Relaxed structures: C20H12Br2N4O4

In C20H12Br2N4O4, every Br atom was replaced by F, Cl or I. Each began in the structure of C20H12Br2N4O4, and the atoms and the lattice relaxed within its symmetry.

C20H12F2N4O4 (Cc), relaxed in r2SCAN+D3(BJ) (VASP):
{"group": "Cc", "cell": {"a": 10.098, "b": 9.468, "c": 17.202, "beta": 100.55}, "sites": [["C", "4a", 0.0385, 0.3542, 0.3685], ["C", "4a", 0.0499, 0.1589, 0.4991], ["C", "4a", 0.106, 0.3902, 0.4433], ["C", "4a", 0.1148, 0.3032, 0.5106], ["C", "4a", 0.1202, 0.2571, 0.8172], ["C", "4a", 0.1247, 0.2424, 0.7376], ["C", "4a", 0.1638, 0.1451, 0.8673], ["C", "4a", 0.2129, 0.0248, 0.8365], ["C", "4a", 0.2162, 0.0192, 0.7559], ["C", "4a", 0.2703, 0.1065, 0.2216], ["C", "4a", 0.2848, 0.3489, 0.225], ["C", "4a", 0.3065, 0.3491, 0.1468], ["C", "4a", 0.3234, 0.1071, 0.1509], ["C", "4a", 0.3732, 0.0249, 0.5335], ["C", "4a", 0.375, 0.0173, 0.6144], ["C", "4a", 0.421, 0.145, 0.5015], ["C", "4a", 0.4681, 0.2579, 0.5504], ["C", "4a", 0.4707, 0.2448, 0.6304], ["C", "4a", 0.4761, 0.2939, 0.858], ["C", "4a", 0.4826, 0.3809, 0.9267], ["F", "4a", 0.1629, 0.4787, 0.9554], ["F", "4a", 0.4251, 0.489, 0.4159], ["H", "4a", 0.0013, 0.1447, 0.0278], ["H", "4a", 0.0057, 0.1741, 0.1733], ["H", "4a", 0.0847, 0.3555, 0.8377], ["H", "4a", 0.0926, 0.3263, 0.6955], ["H", "4a", 0.1161, 0.1143, 0.6136], ["H", "4a", 0.1594, 0.1528, 0.9297], ["H", "4a", 0.2479, 0.0657, 0.3727], ["H", "4a", 0.2842, 0.4458, 0.2586], ["H", "4a", 0.3054, 0.4461, 0.1129], ["H", "4a", 0.3348, 0.0648, 0.9976], ["H", "4a", 0.4213, 0.1517, 0.4387], ["H", "4a", 0.4479, 0.1167, 0.7232], ["N", "4a", 0.1691, 0.1258, 0.7069], ["N", "4a", 0.2614, 0.2287, 0.2597], ["N", "4a", 0.3317, 0.2292, 0.1123], ["N", "4a", 0.4281, 0.1263, 0.6603], ["O", "4a", 0.0226, 0.4334, 0.3083], ["O", "4a", 0.0631, 0.0743, 0.5605], ["O", "4a", 0.1712, 0.3364, 0.5786], ["O", "4a", 0.4235, 0.3326, 0.791]]}
